Tetragonal RbEu2Nb3O10 from first principles

The starting structure is that of RbSr2Nb3O10 (P4/mmm), with Sr replaced by Eu.

VASP relaxed the atoms and the lattice in PBE+U, with PBE PAW potentials (O, Rb_sv, Nb_pv, Eu), a 520 eV cutoff, Gaussian smearing of 0.05 eV, U = 6 eV on Eu f and 6×6×2 k-points along the computed cell's own vectors. The spins are collinear and spin–orbit coupling is left out, so no moment has an orbital part. An atom's moment is the part within a sphere round it, so the atoms' moments needn't add up to the cell's. In a test, a search of spin orders like the one below ended with antiparallel spins for three in four known antiferromagnets, and with parallel ones for seven in eight ferromagnets.

Computing times, on virtual CPUs of a shared Intel Xeon server
Method | k-points | Work | Runs | Total CPU time
PBE+U (VASP) | 6×6×2 | 1 cell of 16 atoms, relaxed | 4 | 4 h
A total includes any relaxation, mostly from another method's geometry, and further runs for band edges, spin states, other properties or references, whose cells and meshes can differ.

A machine-learned potential finds that the relaxed structure, once disturbed, distorts and gains about 18 meV per atom or more. The PBE+U formation energy is against the pure elements, each relaxed by the same method. It includes the fitted corrections of Wang et al. (2021) that the Materials Project uses: −0.687 eV for each O. In a test on known compounds, such values lay typically 0.05 eV per atom from measured enthalpies, and over 0.18 in one case of ten. It doesn't show whether the crystal is stable against other compounds.

Net spin moment of the 16-atom cell: PBE+U gives 13.94 μB
Formation energy: PBE+U gives −3.138 eV/atom
Volume: PBE+U gives 15.40 Å³ per atom

In PBE+U the state given has parallel spins, and no gap or one of under 0.1 eV. Its spins started with sizes of 0.6 μB on Nb and 7 μB on Eu. The crystal was first relaxed from a start with parallel spins, and one other pattern of signs was then tried at that geometry. The first state is the one given. The other had antiparallel spins that cancel, and lay within 1 meV per atom of Eu of it, above or below. So small a difference leaves the true order open. The relaxation kept the symmetry of the atoms and their starting spins. Any distortions of under 0.02 Å were then averaged out.

The crystal is tetragonal (P4/mmm). Its 16-atom cell in POSCAR format:
RbEu2Nb3O10
1.0
3.9914 0 0
0 3.9914 0
0 0 15.4623
O Rb Nb Eu
10 1 3 2
Direct
0 0 0.5995
0 0 0.4005
0.5 0 0.7425
0 0.5 0.7425
0.5 0 0.2575
0 0.5 0.2575
0 0.5 0
0.5 0 0
0 0 0.1286
0 0 0.8714
0.5 0.5 0.5
0 0 0
0 0 0.2843
0 0 0.7157
0.5 0.5 0.1458
0.5 0.5 0.8542

Spin moments in μB, in the same order of atoms:
PBE+U: 0.00 0.00 −0.01 −0.01 −0.01 −0.01 −0.01 −0.01 −0.02 −0.02 0.00 0.02 0.02 0.02 6.68 6.68